Computed properties of Ti4Ag (I4/mmm)

This crystal was built from Zr4Ag (I4/mmm) by replacing Zr by Ti.

Method
Our DFT code relaxed the cell in r2SCAN, with our DFT code's soft PAW datasets, plane waves to 500 eV, Gaussian smearing of 0.1 eV. A copy was also relaxed with the hybrid HSE06 (our DFT code), PBEsol (our DFT code) and the machine-learned potential MACE-MPA-0.

Computing times, on virtual CPUs of a shared AMD EPYC server
Method | k-points | One run
r2SCAN (our DFT code) | 12×12×12 | 56 s on 1 CPU
r2SCAN (VASP) | 12×12×12 | not given
PBEsol (our DFT code) | 12×12×12 | 36 s on 1 CPU
MVS (VASP) | 12×12×12 | not given
r2SCAN+D3(BJ) (our DFT code) | 12×12×12 | 44 s on 1 CPU
HSE06 (our DFT code) | 11×11×11 | 61 s on 12 CPUs
HSEsol (our DFT code) | 11×11×11 | 63 s on 12 CPUs
MACE-MPA-0 | n/a | under 1 s on 1 CPU
One run is the wall time to compute the 5-atom cell from scratch, at fixed geometry with those k-points, plus any analysis of its bands, orbitals and charges, which differs between methods.

HSE06 tends to make a metal's bands too wide and its moments too large, so a GGA is often nearer to measurement. The density of states is a broadened average over interpolated bands, and can be 20% or more from the value at the Fermi level itself.

Structure
The crystal is tetragonal (I4/mmm). Its primitive cell in JSON:
{"lattice_angstrom": [[0.0, -2.9107, 0.0], [-2.9107, 0.0, 0.0], [1.4553, -1.4553, -10.1437]], "species": ["Ti", "Ti", "Ti", "Ti", "Ag"], "fractional": [[0.1979, 0.8021, 0.6042], [0.8021, 0.1979, 0.3958], [0.3983, 0.6017, 0.2034], [0.6017, 0.3983, 0.7966], [0.0, 0.0, 0.0]]}

Properties
Formation energy (eV/atom): r2SCAN gives 0.010, HSE06 gives 0.026, PBEsol gives −0.019, MACE-MPA-0 gives −0.016
Volume per atom (Å³): r2SCAN gives 17.19, HSE06 gives 17.25, PBEsol gives 16.57, MACE-MPA-0 gives 17.35
Bulk modulus (GPa): MACE-MPA-0 gives 122
Density of states within 0.4 eV of E_F (states/eV per atom): r2SCAN gives 1.11, HSE06 gives 0.80, PBEsol gives 1.17

It has no band gap in r2SCAN, and the states at the Fermi level are mainly Ti d. It has none in HSE06 or HSEsol either.

Stability
At 0 K, MACE-MPA-0 finds no imaginary vibration in a supercell of 80 atoms.